Relaxed structures: Pb3SnSe2Te2

One point defect at a time was put into Pb3SnSe2Te2: Te vacancy (next to 6 Pb); Sn-on-Pb antisite (site 2 of 3). The perfect cell has 32 atoms. Its lattice was held, and the atoms relaxed.

A neutral Te vacancy (next to 6 Pb) in Pb3SnSe2Te2 (P4mm), 32-atom cell, spin-polarized, relaxed in r2SCAN+rVV10:
{"group": "I4mm", "cell": {"a": 8.873, "c": 25.607}, "sites": [["Pb", "2a", 0, 0, 0.0646], ["Pb", "2a", 0, 0, 0.3154], ["Pb", "2a", 0, 0, 0.5737], ["Pb", "2a", 0, 0, 0.8135], ["Pb", "4b", 0, 0.5, 0.0618], ["Pb", "4b", 0, 0.5, 0.3133], ["Pb", "8c", 0.2369, 0.2369, 0.6783], ["Se", "8c", 0.2493, 0.2493, 0.5664], ["Se", "8c", 0.2498, 0.2498, 0.8191], ["Sn", "8c", 0.2484, 0.2484, 0.4284], ["Te", "2a", 0, 0, 0.1882], ["Te", "2a", 0, 0, 0.4404], ["Te", "2a", 0, 0, 0.9343], ["Te", "4b", 0, 0.5, 0.1902], ["Te", "4b", 0, 0.5, 0.439]]}

A neutral Te vacancy (next to 6 Pb) in Pb3SnSe2Te2 (P4mm), 32-atom cell, spin-polarized, relaxed in rVV10:
{"group": "I4mm", "cell": {"a": 9.018, "c": 26.005}, "sites": [["Pb", "2a", 0, 0, 0.0629], ["Pb", "2a", 0, 0, 0.3141], ["Pb", "2a", 0, 0, 0.5699], ["Pb", "2a", 0, 0, 0.8109], ["Pb", "4b", 0, 0.5, 0.0618], ["Pb", "4b", 0, 0.5, 0.313], ["Pb", "8c", 0.2377, 0.2377, 0.6798], ["Se", "8c", 0.2494, 0.2494, 0.5665], ["Se", "8c", 0.2495, 0.2495, 0.8179], ["Sn", "8c", 0.249, 0.249, 0.4289], ["Te", "2a", 0, 0, 0.1891], ["Te", "2a", 0, 0, 0.4424], ["Te", "2a", 0, 0, 0.9353], ["Te", "4b", 0, 0.5, 0.1907], ["Te", "4b", 0, 0.5, 0.4398]]}

A neutral Sn-on-Pb antisite (site 2 of 3) in Pb3SnSe2Te2 (P4mm), 32-atom cell, relaxed in r2SCAN+rVV10:
{"group": "I4mm", "cell": {"a": 8.873, "c": 25.607}, "sites": [["Pb", "2a", 0, 0, 0.0613], ["Pb", "2a", 0, 0, 0.3136], ["Pb", "2a", 0, 0, 0.5625], ["Pb", "4b", 0, 0.5, 0.0618], ["Pb", "4b", 0, 0.5, 0.3133], ["Pb", "8c", 0.2499, 0.2499, 0.6781], ["Se", "8c", 0.2473, 0.2473, 0.8198], ["Se", "8c", 0.2499, 0.2499, 0.5652], ["Sn", "2a", 0, 0, 0.814], ["Sn", "8c", 0.2497, 0.2497, 0.929], ["Te", "2a", 0, 0, 0.1921], ["Te", "2a", 0, 0, 0.4406], ["Te", "2a", 0, 0, 0.6948], ["Te", "2a", 0, 0, 0.9393], ["Te", "4b", 0, 0.5, 0.1916], ["Te", "4b", 0, 0.5, 0.4401]]}

A neutral Sn-on-Pb antisite (site 2 of 3) in Pb3SnSe2Te2 (P4mm), 32-atom cell, relaxed in rVV10:
{"group": "I4mm", "cell": {"a": 9.018, "c": 26.005}, "sites": [["Pb", "2a", 0, 0, 0.0612], ["Pb", "2a", 0, 0, 0.3131], ["Pb", "2a", 0, 0, 0.5622], ["Pb", "4b", 0, 0.5, 0.0618], ["Pb", "4b", 0, 0.5, 0.313], ["Pb", "8c", 0.2499, 0.2499, 0.6786], ["Se", "8c", 0.2478, 0.2478, 0.8189], ["Se", "8c", 0.2499, 0.2499, 0.5651], ["Sn", "2a", 0, 0, 0.8132], ["Sn", "8c", 0.2497, 0.2497, 0.9293], ["Te", "2a", 0, 0, 0.1923], ["Te", "2a", 0, 0, 0.4411], ["Te", "2a", 0, 0, 0.6946], ["Te", "2a", 0, 0, 0.94], ["Te", "4b", 0, 0.5, 0.1919], ["Te", "4b", 0, 0.5, 0.4406]]}
